Relaxed structures: Na3InCl6

In Na3InCl6, one Na atom in 9 (site 3 of 3) was replaced by Mg, Hg or Pb. All runs used one cell of 30 atoms, in which the atoms and the lattice relaxed.

Mg substituting for Na (site 3 of 3) in Na3InCl6 (R3), 1 in 9, spin-polarized, relaxed in HSE06 (VASP):
30
Lattice="3.4605 5.9937 0 3.4605 -5.9937 0 0 0 -18.542" pbc="T T T"
Cl 4.478 -3.718 -17.351
Cl 1.463 -2.019 -17.351
Cl 4.441 -0.257 -17.351
Na 3.46 1.998 -16.201
Na 3.46 -1.998 -15.34
Cl 2.14 0.194 -14.113
Cl 5.683 1.757 -14.113
Cl 2.558 4.043 -14.113
In 0 0 -12.845
Na 3.46 1.998 -12.3
Cl 4.422 -4.314 -11.143
Cl 0.975 -1.672 -11.143
Cl 4.985 -0.008 -11.143
Na 3.46 -1.998 -9.824
Mg 0 0 -9.23
Cl 2.537 -4.035 -8.172
Cl 5.686 -1.779 -8.172
Cl 2.158 -0.18 -8.172
In 3.46 1.998 -6.575
Na 3.46 -1.998 -6.266
Cl 4.446 0.187 -4.969
Cl 1.4 2.05 -4.969
Cl 4.536 3.757 -4.969
Na 0 0 -3.849
Na 3.46 1.998 -2.967
Cl 2.556 -3.934 -1.745
Cl 5.589 -1.813 -1.745
Cl 2.236 -0.247 -1.745
In 3.46 -1.998 -0.443
Na 0 0 -0.017

Mg substituting for Na (site 3 of 3) in Na3InCl6 (R3), 1 in 9, spin-polarized, relaxed in PBEsol (VASP):
30
Lattice="3.4355 5.9504 0 3.4355 -5.9504 0 0 0 -18.2767" pbc="T T T"
Cl 4.44 -3.701 -17.089
Cl 1.446 -1.994 -17.089
Cl 4.421 -0.255 -17.089
Na 3.435 1.983 -15.97
Na 3.435 -1.983 -15.114
Cl 2.14 0.212 -13.932
Cl 5.617 1.748 -13.932
Cl 2.549 3.991 -13.932
In 0 0 -12.676
Na 3.435 1.983 -12.12
Cl 4.386 -4.273 -10.97
Cl 0.977 -1.662 -10.97
Cl 4.943 -0.015 -10.97
Na 3.435 -1.983 -9.675
Mg 0 0 -9.104
Cl 2.494 -3.998 -8.041
Cl 5.651 -1.792 -8.041
Cl 2.162 -0.161 -8.041
In 3.435 1.983 -6.514
Na 3.435 -1.983 -6.146
Cl 4.421 0.183 -4.888
Cl 1.383 2.03 -4.888
Cl 4.502 3.737 -4.888
Na 0 0 -3.776
Na 3.435 1.983 -2.94
Cl 2.54 -3.921 -1.744
Cl 5.562 -1.79 -1.744
Cl 2.205 -0.239 -1.744
In 3.435 -1.983 -0.447
Na 0 0 -0.025

Mg substituting for Na (site 3 of 3) in Na3InCl6 (R3), 1 in 9, spin-polarized, relaxed in r2SCAN (VASP):
30
Lattice="3.4242 5.9309 0 3.4242 -5.9309 0 0 0 -18.3825" pbc="T T T"
Cl 4.439 -3.704 -17.191
Cl 1.421 -1.993 -17.191
Cl 4.412 -0.234 -17.191
Na 3.424 1.977 -16.011
Na 3.424 -1.977 -15.232
Cl 2.144 0.189 -14.021
Cl 5.613 1.762 -14.021
Cl 2.516 3.98 -14.021
In 0 0 -12.747
Na 3.424 1.977 -12.227
Cl 4.391 -4.246 -11.049
Cl 0.976 -1.679 -11.049
Cl 4.906 -0.005 -11.049
Na 3.424 -1.977 -9.74
Mg 0 0 -9.147
Cl 2.519 -3.975 -8.089
Cl 5.607 -1.762 -8.089
Cl 2.147 -0.194 -8.089
In 3.424 1.977 -6.518
Na 3.424 -1.977 -6.213
Cl 4.42 0.168 -4.909
Cl 1.36 2.02 -4.909
Cl 4.493 3.744 -4.909
Na 0 0 -3.73
Na 3.424 1.977 -2.972
Cl 2.511 -3.911 -1.747
Cl 5.556 -1.801 -1.747
Cl 2.206 -0.219 -1.747
In 3.424 -1.977 -0.439
Na 0 0 -0.035

Hg substituting for Na (site 3 of 3) in Na3InCl6 (R3), 1 in 9, spin-polarized, relaxed in HSE06 (VASP):
30
Lattice="3.4717 6.0132 0 3.4717 -6.0132 0 0 0 -18.6013" pbc="T T T"
Na 0 0 -18.56
Cl 4.531 -3.71 -17.472
Cl 1.465 -2.069 -17.472
Cl 4.42 -0.234 -17.472
Na 3.472 2.004 -16.17
Na 3.472 -2.004 -15.335
Cl 2.108 0.215 -14.285
Cl 5.703 1.718 -14.285
Cl 2.604 4.08 -14.285
In 0 0 -12.902
Na 3.472 2.004 -12.484
Cl 4.425 -4.216 -11.371
Cl 1.08 -1.724 -11.371
Cl 4.91 -0.073 -11.371
Na 3.472 -2.004 -10.019
Hg 0 0 -8.95
Cl 2.749 0.041 -7.972
Cl 5.533 2.361 -7.972
Cl 2.132 3.612 -7.972
In 3.472 2.004 -6.565
Na 3.472 -2.004 -6.099
Cl 4.559 0.311 -5.007
Cl 1.462 1.909 -5.007
Cl 4.394 3.793 -5.007
Na 0 0 -3.664
Na 3.472 2.004 -2.882
Cl 2.596 -3.941 -1.802
Cl 5.587 -1.794 -1.802
Cl 2.232 -0.277 -1.802
In 3.472 -2.004 -0.436

Hg substituting for Na (site 3 of 3) in Na3InCl6 (R3), 1 in 9, spin-polarized, relaxed in PBEsol (VASP):
30
Lattice="3.4457 5.9681 0 3.4457 -5.9681 0 0 0 -18.3221" pbc="T T T"
Na 0 0 -18.287
Cl 4.499 -3.69 -17.193
Cl 1.446 -2.051 -17.193
Cl 4.392 -0.227 -17.193
Na 3.446 1.989 -15.917
Na 3.446 -1.989 -15.102
Cl 2.104 0.225 -14.077
Cl 5.644 1.709 -14.077
Cl 2.589 4.033 -14.077
In 0 0 -12.702
Na 3.446 1.989 -12.274
Cl 4.393 -4.178 -11.17
Cl 1.077 -1.715 -11.17
Cl 4.868 -0.075 -11.17
Na 3.446 -1.989 -9.828
Hg 0 0 -8.853
Cl 2.684 0.034 -7.881
Cl 5.52 2.307 -7.881
Cl 2.133 3.626 -7.881
In 3.446 1.989 -6.478
Na 3.446 -1.989 -6.018
Cl 4.51 0.292 -4.921
Cl 1.443 1.916 -4.921
Cl 4.384 3.76 -4.921
Na 0 0 -3.635
Na 3.446 1.989 -2.826
Cl 2.585 -3.928 -1.798
Cl 5.555 -1.765 -1.798
Cl 2.197 -0.275 -1.798
In 3.446 -1.989 -0.437

Hg substituting for Na (site 3 of 3) in Na3InCl6 (R3), 1 in 9, spin-polarized, relaxed in r2SCAN (VASP):
30
Lattice="3.4426 5.9627 0 3.4426 -5.9627 0 0 0 -18.3736" pbc="T T T"
Na 0 0 -18.347
Cl 4.505 -3.7 -17.24
Cl 1.428 -2.052 -17.24
Cl 4.394 -0.211 -17.24
Na 3.443 1.988 -15.926
Na 3.443 -1.988 -15.159
Cl 2.11 0.207 -14.118
Cl 5.651 1.724 -14.118
Cl 2.567 4.032 -14.118
In 0 0 -12.724
Na 3.443 1.988 -12.342
Cl 4.409 -4.166 -11.203
Cl 1.073 -1.736 -11.203
Cl 4.845 -0.061 -11.203
Na 3.443 -1.988 -9.88
Hg 0 0 -8.8
Cl 2.763 0.016 -7.917
Cl 5.489 2.385 -7.917
Cl 2.075 3.561 -7.917
In 3.443 1.988 -6.499
Na 3.443 -1.988 -6.038
Cl 4.541 0.294 -4.946
Cl 1.426 1.883 -4.946
Cl 4.36 3.786 -4.946
Na 0 0 -3.602
Na 3.443 1.988 -2.862
Cl 2.563 -3.924 -1.799
Cl 5.56 -1.781 -1.799
Cl 2.205 -0.257 -1.799
In 3.443 -1.988 -0.425

Pb substituting for Na (site 3 of 3) in Na3InCl6 (R3), 1 in 9, spin-polarized, relaxed in HSE06 (VASP):
30
Lattice="3.4898 6.0445 0 3.4898 -6.0445 0 0 0 -18.946" pbc="T T T"
Na 0 0 -18.919
Cl 4.515 -3.737 -17.747
Cl 1.486 -2.041 -17.747
Cl 4.469 -0.266 -17.747
Na 3.49 2.015 -16.613
Na 3.49 -2.015 -15.698
Cl 2.128 0.225 -14.572
Cl 5.721 1.731 -14.572
Cl 2.62 4.089 -14.572
In 0 0 -13.272
Na 3.49 2.015 -12.791
Cl 4.417 -4.236 -11.673
Cl 1.103 -1.707 -11.673
Cl 4.95 -0.102 -11.673
Na 3.49 -2.015 -10.098
Pb 0 0 -9.355
Cl 2.351 -3.793 -8.227
Cl 5.599 -2.112 -8.227
Cl 2.519 -0.14 -8.227
In 3.49 2.015 -6.497
Na 3.49 -2.015 -6.223
Cl 4.533 0.19 -4.931
Cl 1.388 2.024 -4.931
Cl 4.548 3.83 -4.931
Na 0 0 -3.728
Na 3.49 2.015 -2.91
Cl 2.582 -3.959 -1.72
Cl 5.627 -1.829 -1.72
Cl 2.26 -0.257 -1.72
In 3.49 -2.015 -0.415

Pb substituting for Na (site 3 of 3) in Na3InCl6 (R3), 1 in 9, spin-polarized, relaxed in PBEsol (VASP):
30
Lattice="3.4645 6.0007 0 3.4645 -6.0007 0 0 0 -18.6351" pbc="T T T"
Na 0 0 -18.599
Cl 4.474 -3.72 -17.43
Cl 1.471 -2.015 -17.43
Cl 4.449 -0.266 -17.43
Na 3.465 2 -16.345
Na 3.465 -2 -15.424
Cl 2.13 0.241 -14.339
Cl 5.655 1.724 -14.339
Cl 2.608 4.035 -14.339
In 0 0 -13.058
Na 3.465 2 -12.546
Cl 4.38 -4.2 -11.45
Cl 1.102 -1.693 -11.45
Cl 4.912 -0.108 -11.45
Na 3.465 -2 -9.94
Pb 0 0 -9.198
Cl 2.294 -3.747 -8.11
Cl 5.562 -2.141 -8.11
Cl 2.537 -0.113 -8.11
In 3.465 2 -6.439
Na 3.465 -2 -6.108
Cl 4.509 0.185 -4.857
Cl 1.37 2.003 -4.857
Cl 4.514 3.812 -4.857
Na 0 0 -3.658
Na 3.465 2 -2.899
Cl 2.562 -3.947 -1.71
Cl 5.601 -1.809 -1.71
Cl 2.23 -0.245 -1.71
In 3.465 -2 -0.415

Pb substituting for Na (site 3 of 3) in Na3InCl6 (R3), 1 in 9, spin-polarized, relaxed in r2SCAN (VASP):
30
Lattice="3.4562 5.9864 0 3.4562 -5.9864 0 0 0 -18.7672" pbc="T T T"
Na 0 0 -18.742
Cl 4.475 -3.723 -17.558
Cl 1.451 -2.014 -17.558
Cl 4.443 -0.249 -17.558
Na 3.456 1.995 -16.425
Na 3.456 -1.995 -15.549
Cl 2.133 0.223 -14.449
Cl 5.653 1.736 -14.449
Cl 2.583 4.028 -14.449
In 0 0 -13.151
Na 3.456 1.995 -12.675
Cl 4.382 -4.169 -11.554
Cl 1.111 -1.71 -11.554
Cl 4.876 -0.107 -11.554
Na 3.456 -1.995 -10.002
Pb 0 0 -9.26
Cl 2.292 -3.726 -8.169
Cl 5.537 -2.138 -8.169
Cl 2.54 -0.122 -8.169
In 3.456 1.995 -6.427
Na 3.456 -1.995 -6.202
Cl 4.5 0.157 -4.872
Cl 1.342 2.011 -4.872
Cl 4.527 3.818 -4.872
Na 0 0 -3.652
Na 3.456 1.995 -2.91
Cl 2.541 -3.941 -1.717
Cl 5.599 -1.815 -1.717
Cl 2.229 -0.23 -1.717
In 3.456 -1.995 -0.41
